ScIn2S4 (Imma)

The starting structure is a calculated one from the Alexandria database (agm006022070).

We optimised the atoms and lattice with plane-wave r2SCAN, keeping the symmetry. For comparison we relaxed it with the hybrid HSE06 and PBEsol.

Computing times, on virtual CPUs of a shared AMD EPYC server
Method | k-points | One run
r2SCAN | 5×5×5 | 87 s on 1 CPU
PBEsol | 5×5×5 | 47 s on 1 CPU
r2SCAN+SOC | 5×5×5 | 82 s on 2 CPUs
HISS | 5×5×5 | 33 s on 8 CPUs
HSE06 | 5×5×5 | 36 s on 8 CPUs
One run is the wall time to compute the 14-atom cell from scratch, at fixed geometry with those k-points, plus any analysis of its bands, orbitals and charges, which differs between methods.

The formation energy's elemental references include the S8 molecule. HSE06 tends to make a metal's bands too wide and its moments too large, so a GGA is often nearer to measurement. The density of states is a broadened average over interpolated bands, and can be 20% or more from the value at the Fermi level itself.

The crystal is orthorhombic (Imma). Its primitive cell in fractional coordinates:
a, b, c = 7.75, 7.75, 7.75 Å; α, β, γ = 120.82°, 120.15°, 89.17°
S 0.7631 0.2422 0.5209
S 0.2369 0.7578 0.4791
S 0.2214 0.2422 0.9791
S 0.7786 0.7578 0.0209
S 0.7647 0.2503 0.9856
S 0.2353 0.7497 0.0144
S 0.7647 0.779 0.5144
S 0.2353 0.221 0.4856
Sc 0 0.5 0
Sc 0 0 0.5
In 0.5 0 0.5
In 0 0 0
In 0.375 0.625 0.75
In 0.625 0.375 0.25

Property | Method and value
Formation energy (eV/atom) | r2SCAN gives −1.204, HSE06 gives −1.098, PBEsol gives −1.016
Volume per atom (Å³) | r2SCAN gives 23.34, HSE06 gives 23.32, PBEsol gives 22.85
Bulk modulus (GPa) | PBEsol gives 63
Density of states within 0.4 eV of E_F (states/eV per atom) | r2SCAN gives 0.40, HSE06 gives 0.35, PBEsol gives 0.40
Shear modulus (GPa) | PBEsol gives 16
Debye temperature from elasticity (K) | PBEsol gives 233

It has no band gap in r2SCAN, and the states at the Fermi level are mainly In s and Sc d. It has none in HISS or HSE06 either.

At 0 K, r2SCAN finds no imaginary vibration at the zone centre.